Relaxed structures: Ag3Bi2SbSe6

In Ag3Bi2SbSe6, every Sb atom was replaced by P, Sc or As. Each began in the structure of Ag3Bi2SbSe6, and the atoms and the lattice relaxed within its symmetry.

Ag3Bi2SbSe6 (P-3m1), unstable to distortion according to a learned potential, relaxed in PBE (VASP):
{"group": "P-3m1", "cell": {"a": 4.175, "c": 19.799}, "sites": [["Ag", "1b", 0, 0, 0.5], ["Ag", "2d", "1/3", "2/3", 0.1629], ["Bi", "2d", "1/3", "2/3", 0.6683], ["Sb", "1a", 0, 0, 0], ["Se", "2c", 0, 0, 0.243], ["Se", "2d", "1/3", "2/3", 0.4203], ["Se", "2d", "1/3", "2/3", 0.9162]]}

Ag3Bi2PSe6 (P-3m1), unstable to distortion according to a learned potential, relaxed in PBE (VASP):
{"group": "P-3m1", "cell": {"a": 4.067, "c": 19.764}, "sites": [["Ag", "1b", 0, 0, 0.5], ["Ag", "2d", "1/3", "2/3", 0.15], ["Bi", "2d", "1/3", "2/3", 0.6742], ["P", "1a", 0, 0, 0], ["Se", "2c", 0, 0, 0.2344], ["Se", "2d", "1/3", "2/3", 0.4175], ["Se", "2d", "1/3", "2/3", 0.9301]]}

Ag3Bi2ScSe6 (P-3m1), relaxed in PBE (VASP):
{"group": "P-3m1", "cell": {"a": 4.113, "c": 19.87}, "sites": [["Ag", "1b", 0, 0, 0.5], ["Ag", "2d", "1/3", "2/3", 0.1573], ["Bi", "2d", "1/3", "2/3", 0.671], ["Sc", "1a", 0, 0, 0], ["Se", "2c", 0, 0, 0.2395], ["Se", "2d", "1/3", "2/3", 0.419], ["Se", "2d", "1/3", "2/3", 0.9268]]}

Ag3Bi2AsSe6 (P-3m1), unstable to distortion according to a learned potential, relaxed in PBE (VASP):
{"group": "P-3m1", "cell": {"a": 4.109, "c": 19.756}, "sites": [["Ag", "1b", 0, 0, 0.5], ["Ag", "2d", "1/3", "2/3", 0.1545], ["As", "1a", 0, 0, 0], ["Bi", "2d", "1/3", "2/3", 0.6722], ["Se", "2c", 0, 0, 0.2375], ["Se", "2d", "1/3", "2/3", 0.4185], ["Se", "2d", "1/3", "2/3", 0.9252]]}

Ag3Bi2AsSe6 (P-3m1), held on the lattice of Ag3Bi2SbSe6, relaxed in r2SCAN (VASP):
{"group": "P-3m1", "cell": {"a": 4.147, "c": 19.7}, "sites": [["Ag", "1b", 0, 0, 0.5], ["Ag", "2d", "1/3", "2/3", 0.1543], ["As", "1a", 0, 0, 0], ["Bi", "2d", "1/3", "2/3", 0.6721], ["Se", "2c", 0, 0, 0.2388], ["Se", "2d", "1/3", "2/3", 0.4173], ["Se", "2d", "1/3", "2/3", 0.9256]]}

Ag3Bi2AsSe6 (P-3m1), held on the lattice of Ag3Bi2SbSe6, relaxed in PBE (VASP):
{"group": "P-3m1", "cell": {"a": 4.176, "c": 19.746}, "sites": [["Ag", "1b", 0, 0, 0.5], ["Ag", "2d", "1/3", "2/3", 0.1547], ["As", "1a", 0, 0, 0], ["Bi", "2d", "1/3", "2/3", 0.6721], ["Se", "2c", 0, 0, 0.2383], ["Se", "2d", "1/3", "2/3", 0.4179], ["Se", "2d", "1/3", "2/3", 0.9254]]}
